HfNb2Mo5 (I4/mmm)

HfNb2Mo5 was modelled from TiNb2Mo5 (I4/mmm) by replacing Ti by Hf.

How was it computed?
The DFT code relaxed the cell in r2SCAN, with the DFT code's soft PAW datasets, plane waves to 500 eV, Gaussian smearing of 0.1 eV. A copy was also relaxed with the hybrid HSE06 and PBEsol.

Computing times, on virtual CPUs of a shared AMD EPYC server
Method | k-points | One run
r2SCAN | 9×9×9 | 77 s on 1 CPU
PBEsol | 9×9×9 | 45 s on 1 CPU
r2SCAN+SOC | 9×9×9 | 97 s on 2 CPUs
HSE06 | 7×7×7 | 46 s on 8 CPUs
One run is the wall time to compute the 8-atom cell from scratch, at fixed geometry with those k-points, plus any analysis of its bands, orbitals and charges, which differs between methods.

The resistivity is only the part that phonons cause in a perfect, ordered crystal, by the Boltzmann equation with harmonic phonons and no thermal expansion. In tests, half of 74 compounds measured 1.1 to 2 times r2SCAN's value, or 1.2 to 2.1 times PBEsol's, in part from their defects. A quarter measured more, carbides often several times as much, and a few about a third less than was computed. Spin-orbit coupling is left out, and can matter with Hf: in tests with Ta, W, Re, Ir and Pt, leaving it out put the resistivity 4 to 36% low. The mean over directions is the inverse of the mean conductivity, and is near a polycrystal's value. HSE06 tends to make a metal's bands too wide and its moments too large, so a GGA is often nearer to measurement.

Where are the atoms?
data_HfNb2Mo5
_symmetry_space_group_name_H-M 'I4/mmm'
_symmetry_Int_Tables_number 139
_cell_length_a 6.439
_cell_length_b 6.439
_cell_length_c 6.433
_cell_angle_alpha 90
_cell_angle_beta 90
_cell_angle_gamma 90
loop_
_atom_site_label
_atom_site_fract_x
_atom_site_fract_y
_atom_site_fract_z
Hf1 0 0 0
Nb1 0 0.5 0
Mo1 0 0 0.5
Mo2 0.25 0.25 0.25

What does the calculation predict?
Property | r2SCAN | HSE06 | PBEsol
Formation energy (eV/atom) | −0.065 | −0.038 | −0.072
Volume per atom (Å³) | 16.67 | 16.45 | 16.30
Resistivity from phonons at 300 K (mean over directions), in μΩ cm | 5.83 | n/a | 5.32
Bulk modulus (GPa) | n/a | n/a | 230

It has no band gap in r2SCAN. It has none in HSE06 either.

What is known of its stability?
At 0 K, r2SCAN finds no imaginary vibration in a supercell of 64 atoms.